Computed properties of PdAgAl4 (P4/mmm)

PdAgAl4 was modelled from PtCuAl4 (P4/mmm; itself made from Al2Cu by substitution) by replacing Pt by Ag, then replacing Ag by Pd, then replacing Cu by Ag.

How was it computed?
The geometry is from PBE (Quantum ESPRESSO, 50 Ry cutoff) under symmetry constraints. Values from the machine-learned potential PET-OMat-S follow a separate relaxation.

Computing times, on virtual CPUs of a shared server
Method | k-points | One run
PBE (Quantum ESPRESSO) | 9×9×7 | 1.7 min on 2 CPUs
SCAN (VASP) | 9×9×7 | not given
PET-OMat-S | n/a | under 1 s on 1 CPU
One run is the wall time to compute the 6-atom cell from scratch, at fixed geometry with those k-points, plus any analysis of its bands, orbitals and charges, which differs between methods.

A machine-learned potential finds that this structure, once disturbed, distorts and gains at least 91 meV per atom. The density of states is a broadened average over interpolated bands, and can be 20% or more from the value at the Fermi level itself.

Where are the atoms?
The crystal is tetragonal, P4/mmm (No. 123), with a = 4.281 Å, c = 6.068 Å. Its sites are Al 4i (0, 1/2, 0.262); Ag 1a (0, 0, 0); Pd 1b (0, 0, 1/2).

What does the calculation predict?
Formation energy (eV/atom): PBE gives −0.150, PET-OMat-S gives −0.161
Volume per atom (Å³): PBE gives 18.54, PET-OMat-S gives 18.49
Bulk modulus (GPa): PET-OMat-S gives 89
Density of states at E_F (states/eV per atom): PBE gives 0.33

It has no band gap in PBE. The force field EAM has no result, as it relaxes the crystal to another structure.

What is known of its stability?
At 0 K, PET-OMat-S finds it unstable, with imaginary vibration in a supercell of 48 atoms (down to 181i cm⁻¹).